Relaxed structures: MoReS2Se2

In a sheet of MoReS2Se2, every Mo atom was replaced by Ti, V or W. Each began in the structure of MoReS2Se2, and the atoms and the in-plane lattice relaxed within its symmetry.

A sheet of VReS2Se2, relaxed in PBEsol (VASP):
6
Lattice="5.4762 0 0 0 3.1513 0 0 0 16.3847" pbc="T T F"
Se 3.63 0 6.618
Se 0.941 1.576 6.616
Re 5.465 0 8.285
V 2.738 1.576 8.279
S 3.622 0 9.762
S 0.945 1.576 9.772

A sheet of VReS2Se2, held on the lattice of MoReS2Se2, relaxed in PBEsol (VASP):
6
Lattice="5.549 0 0 0 3.139 0 0 0 16.4008" pbc="T T F"
Se 3.68 0 6.634
Se 0.956 1.57 6.631
Re 5.534 0 8.294
V 2.77 1.57 8.289
S 3.674 0 9.766
S 0.958 1.57 9.777
